Crystal record: Ba2MgAl2As4 (C2/m)

The starting structure is a calculated one from the Alexandria database (agm004564508).

How was it computed?
We optimised the atoms and lattice with plane-wave r2SCAN in our DFT code, keeping the symmetry. We then ran the hybrid HSE06 (our DFT code) on the result. For comparison we relaxed it with PBEsol (our DFT code) and the machine-learned potential MACE-MPA-0.

Computing times, on virtual CPUs of a shared AMD EPYC server
Method | k-points | One run
r2SCAN (our DFT code) | 6×3×3 | 62 s on 1 CPU
r2SCAN (VASP) | 6×3×3 | not given
PBEsol (our DFT code) | 6×3×3 | 40 s on 1 CPU
SCAN+rVV10 (VASP) | 6×3×3 | not given
r2SCAN+rVV10 (our DFT code) | 6×3×3 | 32 s on 1 CPU
HSE06 (our DFT code) | 4×2×2 | 74 s on 1 CPU
HSE12 (VASP) | 4×2×2 | not given
MACE-MPA-0 | n/a | under 1 s on 1 CPU
One run is the wall time to compute the 9-atom cell from scratch, at fixed geometry with those k-points, plus any analysis of its bands, orbitals and charges, which differs between methods. Semilocal runs correct the energies, forces and stresses of HSE06 (our DFT code) and HSE12 (VASP) for a coarse k-mesh, and a single run's time leaves them out.

The HSE06 k-mesh is coarse, which can put its gap about 0.1 eV off.

What does the calculation predict?
Property | r2SCAN | HSE06 | PBEsol | MACE-MPA-0
Band gap (eV) | 0.64 | 0.87 | 0.17 | n/a
Formation energy (eV/atom) | −1.004 | n/a | −0.826 | −0.796
Volume per atom (Å³) | 25.76 | n/a | 24.89 | 26.20
Bulk modulus (GPa) | n/a | n/a | 48 | 46
Harmonic-mean electron mass (m_e) | 0.330 | 0.309 | n/a | n/a
Harmonic-mean hole mass (m_e) | 0.50 | 0.47 | n/a | n/a
Shear modulus (GPa) | n/a | n/a | 28 | 22
Debye temperature from elasticity (K) | n/a | n/a | 272 | 247
Highest TO phonon at Γ (cm⁻¹) | n/a | n/a | 380 | 331

In r2SCAN the gap is indirect; the valence edge is mainly As p.

What is known of its stability?
At 0 K, PBEsol finds no imaginary vibration at the zone centre.

Where are the atoms?
The crystal is monoclinic (C2/m). Its primitive cell in POSCAR format:
Ba2MgAl2As4
1.0
0 4.0591 0
-2.4396 0 7.188
7.948 -2.0296 -0.0092
Mg Al As Ba
1 2 4 2
Direct
0 0 0
0.3305 0.0163 0.661
0.6695 0.9837 0.339
0.2136 0.1882 0.4273
0.7864 0.8118 0.5727
0.4788 0.2318 0.9575
0.5212 0.7682 0.0425
0.1212 0.5395 0.2425
0.8788 0.4605 0.7575